Relaxed structures from a DFT study of a vacancy on Be's site in BeO (P63mc)

They can include metastable forms, forms that only their symmetry keeps from distorting, and reference structures, such as a clean host or a free molecule. Many lattices were held, and may come from another functional.

A supercell with the defect (35 Be and 36 O atoms, charge -2), relaxed in r2SCAN:
71
Lattice="8.0785 0 0 4.0393 6.9962 0 0 0 8.7474" pbc="T T T"
O 4.041 3.885 1.649
O 8.08 6.217 1.649
O 2.696 1.555 1.657
O 5.385 1.555 1.657
O 6.731 3.886 1.657
O 9.429 3.886 1.657
O 5.386 6.215 1.657
O 10.774 6.215 1.657
O 8.08 1.553 1.832
Be 1.305 0.802 2.159
Be 4.038 0.785 2.169
Be 6.77 0.802 2.159
Be 2.682 3.105 2.169
Be 5.393 3.105 2.169
Be 8.077 3.065 2.159
Be 6.725 5.44 2.169
Be 9.429 5.44 2.169
Be 4.038 5.453 2.169
O 4.037 0.776 3.835
O 2.693 3.112 3.832
O 5.382 3.112 3.832
O 4.037 5.441 3.832
O 6.733 5.444 3.835
O 9.42 5.445 3.835
O 1.363 0.768 3.869
O 6.712 0.768 3.869
O 8.077 3.132 3.869
Be 2.691 1.548 4.38
Be 5.39 1.548 4.38
Be 8.08 1.553 4.373
Be 4.041 3.885 4.37
Be 6.74 3.886 4.38
Be 9.42 3.886 4.38
Be 5.39 6.223 4.38
Be 8.08 6.218 4.375
Be 10.769 6.223 4.38
O 2.706 1.564 6.012
O 5.375 1.564 6.012
O 8.08 1.553 6.028
O 4.041 3.885 6.018
O 6.718 3.89 6.012
O 9.442 3.89 6.012
O 5.384 6.202 6.012
O 8.08 6.217 6.026
O 10.777 6.202 6.012
Be 1.334 0.785 6.622
Be 4.038 0.788 6.582
Be 6.741 0.785 6.622
Be 2.687 3.108 6.565
Be 5.388 3.108 6.565
Be 8.077 3.098 6.622
Be 4.038 5.448 6.565
Be 6.722 5.438 6.582
Be 9.432 5.438 6.582
O 1.471 0.706 8.159
O 6.604 0.706 8.16
O 4.037 0.786 8.216
O 2.695 3.113 8.205
O 5.38 3.113 8.205
O 8.077 3.257 8.16
O 4.037 5.438 8.205
O 6.724 5.439 8.216
O 9.429 5.439 8.216
Be 2.649 1.53 8.725
Be 5.432 1.53 8.725
Be 4.041 3.885 8.733
Be 6.776 3.858 8.725
Be 9.383 3.858 8.725
Be 8.08 6.218 8.723
Be 5.385 6.269 8.725
Be 10.775 6.269 8.725

A supercell with the defect (95 Be and 96 O atoms, charge -2), relaxed in r2SCAN:
191
Lattice="10.7714 0 0 5.3857 9.3283 0 0 0 13.1211" pbc="T T T"
O 2.698 1.557 1.658
O 5.385 1.557 1.66
O 8.073 1.557 1.658
O 4.04 3.887 1.655
O 6.731 3.887 1.654
O 9.42 3.89 1.659
O 12.122 3.89 1.658
O 5.385 6.217 1.654
O 8.076 6.217 1.66
O 10.771 6.218 1.653
O 13.466 6.217 1.66
O 6.732 8.545 1.659
O 14.81 8.545 1.658
O 9.424 8.551 1.653
O 12.118 8.551 1.653
O 10.771 1.554 1.839
Be 1.308 0.8 2.149
Be 9.464 0.8 2.149
Be 10.772 3.065 2.149
Be 4.029 0.783 2.175
Be 6.743 0.783 2.175
Be 2.68 3.102 2.172
Be 5.386 3.109 2.178
Be 8.092 3.102 2.172
Be 4.039 5.442 2.178
Be 6.733 5.442 2.178
Be 9.426 5.429 2.175
Be 12.117 5.43 2.175
Be 5.386 7.79 2.172
Be 8.068 7.78 2.175
Be 10.771 7.774 2.174
Be 13.475 7.78 2.175
O 4.044 0.776 3.843
O 6.728 0.776 3.843
O 2.694 3.11 3.845
O 5.386 3.11 3.841
O 8.078 3.11 3.845
O 4.04 5.441 3.841
O 6.732 5.441 3.841
O 9.424 5.446 3.843
O 12.119 5.446 3.843
O 5.386 7.773 3.845
O 8.082 7.771 3.843
O 10.772 7.774 3.839
O 13.461 7.771 3.843
O 1.368 0.765 3.875
O 9.403 0.765 3.875
O 10.772 3.135 3.875
Be 10.771 1.554 4.329
Be 2.688 1.549 4.371
Be 8.082 1.549 4.371
Be 5.385 1.552 4.367
Be 4.035 3.884 4.367
Be 6.736 3.884 4.367
Be 9.431 3.885 4.371
Be 12.111 3.886 4.371
Be 5.385 6.223 4.367
Be 8.08 6.22 4.367
Be 10.771 6.217 4.366
Be 13.462 6.22 4.367
Be 6.734 8.557 4.371
Be 9.424 8.551 4.366
Be 12.118 8.551 4.366
Be 14.808 8.557 4.371
O 2.698 1.556 6.033
O 5.385 1.555 6.026
O 8.073 1.556 6.033
O 10.771 1.554 6.027
O 4.041 3.888 6.025
O 6.73 3.888 6.025
O 9.42 3.89 6.033
O 12.122 3.89 6.033
O 5.385 6.216 6.025
O 8.078 6.218 6.026
O 10.771 6.22 6.026
O 13.464 6.218 6.026
O 6.733 8.545 6.033
O 14.809 8.545 6.033
O 9.426 8.55 6.026
O 12.116 8.55 6.026
Be 1.341 0.781 6.56
Be 4.038 0.779 6.563
Be 6.733 0.778 6.563
Be 9.431 0.781 6.56
Be 2.693 3.11 6.563
Be 5.386 3.11 6.56
Be 8.079 3.11 6.563
Be 10.772 3.103 6.56
Be 4.04 5.442 6.56
Be 6.732 5.442 6.56
Be 9.425 5.44 6.563
Be 12.118 5.44 6.563
Be 5.386 7.774 6.562
Be 8.077 7.774 6.563
Be 10.772 7.774 6.562
Be 13.466 7.774 6.563
O 1.347 0.777 8.209
O 4.042 0.775 8.209
O 6.73 0.775 8.209
O 9.425 0.777 8.209
O 2.697 3.112 8.206
O 5.386 3.11 8.209
O 8.075 3.112 8.206
O 10.772 3.11 8.209
O 4.039 5.442 8.209
O 6.732 5.442 8.209
O 9.426 5.445 8.209
O 12.117 5.445 8.209
O 5.386 7.77 8.206
O 8.082 7.773 8.209
O 10.772 7.774 8.213
O 13.461 7.773 8.209
Be 2.689 1.554 8.757
Be 5.385 1.553 8.755
Be 8.082 1.554 8.757
Be 10.771 1.554 8.779
Be 4.037 3.885 8.753
Be 6.734 3.885 8.753
Be 9.426 3.884 8.757
Be 12.116 3.884 8.757
Be 5.385 6.221 8.753
Be 8.08 6.22 8.755
Be 10.771 6.217 8.756
Be 13.462 6.22 8.755
Be 6.73 8.554 8.757
Be 9.423 8.552 8.756
Be 12.119 8.552 8.756
Be 14.812 8.554 8.757
O 2.705 1.564 10.38
O 5.385 1.557 10.394
O 8.066 1.564 10.38
O 10.771 1.554 10.404
O 4.044 3.889 10.395
O 6.727 3.889 10.395
O 9.41 3.892 10.38
O 12.132 3.892 10.38
O 5.385 6.213 10.395
O 8.076 6.217 10.393
O 10.771 6.218 10.399
O 13.466 6.217 10.393
O 6.73 8.535 10.38
O 14.812 8.535 10.38
O 9.424 8.551 10.399
O 12.118 8.551 10.399
Be 4.031 0.785 10.949
Be 6.741 0.784 10.949
Be 2.685 3.105 10.939
Be 5.386 3.109 10.938
Be 8.087 3.105 10.939
Be 4.039 5.442 10.938
Be 6.733 5.442 10.938
Be 9.423 5.431 10.949
Be 12.12 5.431 10.949
Be 5.386 7.783 10.939
Be 8.068 7.778 10.949
Be 10.771 7.774 10.943
Be 13.475 7.778 10.949
Be 1.338 0.783 11
Be 9.434 0.783 11
Be 10.772 3.099 11
O 1.49 0.695 12.533
O 9.282 0.695 12.533
O 10.771 3.276 12.533
O 4.069 0.78 12.587
O 6.703 0.78 12.587
O 2.699 3.113 12.579
O 5.386 3.114 12.585
O 8.073 3.113 12.579
O 4.043 5.44 12.585
O 6.729 5.44 12.585
O 9.408 5.466 12.587
O 12.135 5.466 12.587
O 8.092 7.747 12.587
O 13.452 7.747 12.587
O 5.386 7.768 12.579
O 10.772 7.774 12.586
Be 2.645 1.535 13.105
Be 8.126 1.535 13.105
Be 5.385 1.551 13.118
Be 4.028 3.88 13.115
Be 6.743 3.88 13.115
Be 9.465 3.855 13.105
Be 12.077 3.855 13.105
Be 5.385 6.232 13.115
Be 8.082 6.221 13.118
Be 10.771 6.21 13.109
Be 13.461 6.221 13.118
Be 6.725 8.602 13.105
Be 9.417 8.555 13.109
Be 12.125 8.555 13.109
Be 14.817 8.602 13.105

A supercell with the defect (35 Be and 36 O atoms, charge -2), relaxed in HSE06 with r2SCAN's correction to the forces for the k-mesh:
71
Lattice="8.0527 0 0 4.0263 6.9738 0 0 0 8.7199" pbc="T T T"
O 4.028 3.873 1.644
O 8.054 6.197 1.644
O 2.688 1.55 1.652
O 5.368 1.55 1.652
O 6.71 3.874 1.652
O 9.399 3.874 1.652
O 5.369 6.195 1.652
O 10.739 6.195 1.652
O 8.054 1.548 1.828
Be 1.303 0.798 2.156
Be 4.025 0.782 2.163
Be 6.747 0.798 2.156
Be 2.674 3.095 2.163
Be 5.376 3.095 2.163
Be 8.051 3.057 2.156
Be 4.025 5.436 2.163
Be 6.704 5.422 2.163
Be 9.398 5.422 2.163
O 4.024 0.773 3.822
O 2.684 3.102 3.82
O 5.365 3.102 3.82
O 4.024 5.424 3.82
O 6.711 5.427 3.822
O 9.39 5.427 3.822
O 1.359 0.765 3.855
O 6.689 0.765 3.855
O 8.051 3.123 3.855
Be 2.683 1.544 4.366
Be 5.371 1.544 4.366
Be 8.054 1.549 4.356
Be 4.027 3.873 4.357
Be 6.717 3.874 4.366
Be 9.391 3.874 4.366
Be 5.373 6.202 4.366
Be 8.054 6.198 4.362
Be 10.735 6.202 4.366
O 8.054 1.548 6.006
O 2.698 1.559 5.993
O 5.358 1.559 5.993
O 4.028 3.873 5.999
O 6.697 3.878 5.993
O 9.411 3.878 5.993
O 5.367 6.182 5.993
O 8.054 6.197 6.007
O 10.742 6.182 5.993
Be 2.678 3.098 6.545
Be 5.371 3.098 6.545
Be 4.025 5.431 6.545
Be 1.331 0.781 6.597
Be 4.025 0.785 6.561
Be 6.718 0.781 6.597
Be 8.051 3.09 6.597
Be 6.701 5.421 6.561
Be 9.401 5.421 6.561
O 1.466 0.704 8.133
O 6.583 0.704 8.133
O 8.051 3.246 8.133
O 4.024 0.784 8.191
O 2.686 3.103 8.18
O 5.363 3.103 8.18
O 4.024 5.421 8.18
O 6.702 5.422 8.191
O 9.4 5.422 8.191
Be 2.642 1.525 8.699
Be 5.413 1.525 8.699
Be 6.753 3.847 8.699
Be 9.354 3.847 8.699
Be 4.027 3.873 8.706
Be 5.368 6.247 8.699
Be 8.054 6.198 8.697
Be 10.74 6.247 8.699

A supercell with the defect (35 Be and 36 O atoms, charge -2), relaxed in PBEsol with r2SCAN's correction to the forces for the k-mesh:
71
Lattice="8.0834 0 0 4.0417 7.0004 0 0 0 8.7516" pbc="T T T"
O 8.085 6.221 1.65
O 2.698 1.556 1.658
O 5.388 1.556 1.658
O 4.043 3.888 1.65
O 6.735 3.889 1.658
O 9.435 3.888 1.658
O 5.39 6.218 1.658
O 10.78 6.218 1.658
O 8.085 1.554 1.828
Be 1.309 0.8 2.162
Be 4.04 0.785 2.171
Be 6.771 0.8 2.162
Be 2.684 3.107 2.171
Be 5.396 3.108 2.171
Be 8.082 3.07 2.162
Be 6.73 5.443 2.171
Be 9.434 5.443 2.171
Be 4.04 5.456 2.171
O 4.04 0.776 3.836
O 2.694 3.114 3.834
O 5.385 3.114 3.834
O 4.04 5.444 3.834
O 6.737 5.448 3.836
O 9.426 5.448 3.836
O 1.365 0.768 3.866
O 6.714 0.768 3.866
O 8.081 3.136 3.866
Be 2.694 1.549 4.381
Be 5.392 1.549 4.381
Be 8.085 1.554 4.368
Be 4.043 3.888 4.373
Be 6.743 3.889 4.381
Be 9.427 3.888 4.381
Be 5.394 6.225 4.381
Be 8.085 6.221 4.378
Be 10.776 6.225 4.381
O 2.708 1.564 6.015
O 5.379 1.564 6.015
O 8.085 1.554 6.023
O 4.043 3.888 6.022
O 6.723 3.892 6.015
O 9.447 3.892 6.015
O 5.388 6.206 6.015
O 8.085 6.221 6.03
O 10.783 6.206 6.015
Be 1.336 0.785 6.62
Be 4.04 0.788 6.586
Be 6.744 0.785 6.62
Be 2.688 3.11 6.57
Be 5.392 3.11 6.57
Be 8.082 3.101 6.62
Be 6.727 5.442 6.586
Be 9.437 5.442 6.586
Be 4.04 5.452 6.57
O 1.466 0.71 8.165
O 6.613 0.71 8.165
O 4.04 0.788 8.223
O 2.697 3.115 8.211
O 5.383 3.115 8.211
O 8.081 3.253 8.165
O 4.04 5.442 8.211
O 6.727 5.442 8.223
O 9.436 5.442 8.223
Be 2.652 1.532 8.732
Be 5.434 1.532 8.732
Be 4.043 3.888 8.739
Be 6.779 3.86 8.732
Be 9.391 3.86 8.732
Be 8.085 6.221 8.73
Be 5.387 6.271 8.732
Be 10.782 6.271 8.732
